Trigonal Mg2Be2ZnTe5 from first principles

This crystal was modelled from Mg2Cd2ZnSe5 (R3m; itself made from CdSe by substitution) by replacing Se by Te, then replacing Cd by Be.

We optimised the atoms and lattice with plane-wave r2SCAN in VASP, keeping the symmetry. We then ran the hybrid HSE06 (VASP) on the result. For comparison we relaxed it with PBEsol (VASP).

Computing times, on virtual CPUs of a shared Intel Xeon server
Method | k-points | One run
r2SCAN (VASP) | 9×9×9 | 3.3 min on 8 CPUs
PBEsol (VASP) | 9×9×9 | 4.2 min on 1 CPU
M11-L (VASP) | 9×9×9 | 17 min on 8 CPUs
HSE06 (VASP) | 8×8×8 | 44 min on 16 CPUs
One run is the wall time to compute the 10-atom cell from scratch, at fixed geometry with those k-points, plus any analysis of its bands, orbitals and charges, which differs between methods. HSE06 (VASP) takes its exact exchange from every second k-point along each axis.

A machine-learned potential finds that this structure, once disturbed, distorts and gains at least 143 meV per atom. HSE06 tends to make a metal's bands too wide and its moments too large, so a GGA is often nearer to measurement. The density of states is a broadened average over interpolated bands, and can be 20% or more from the value at the Fermi level itself.

Method | Formation energy (eV/atom) | Volume per atom (Å³) | Density of states at E_F (states/eV per atom)
r2SCAN | −0.343 | 22.99 | 0.21
HSE06 | n/a | n/a | 0.14
PBEsol | −0.280 | 22.31 | 0.25

It has no band gap in r2SCAN, and the states at the Fermi level are mainly Te p. It has none in HSE06 either.

At 0 K, the machine-learned potential PET-MAD-S 1.6 finds it unstable, with imaginary vibration at the zone centre (down to 59i cm⁻¹).

{"space_group": "R3m (No. 160, hexagonal axes)", "abc_angstrom": [3.991, 3.991, 49.984], "angles": [90, 90, 120], "sites": [["Mg", "3a", 0, 0, 0.1996], ["Mg", "3a", 0, 0, 0.4], ["Zn", "3a", 0, 0, 0.602], ["Te", "3a", 0, 0, 0.3024], ["Te", "3a", 0, 0, 0.9017], ["Te", "3a", 0, 0, 0.4953], ["Te", "3a", 0, 0, 0.1026], ["Te", "3a", 0, 0, 0.6955], ["Be", "3a", 0, 0, 0.0007], ["Be", "3a", 0, 0, 0.8001]]}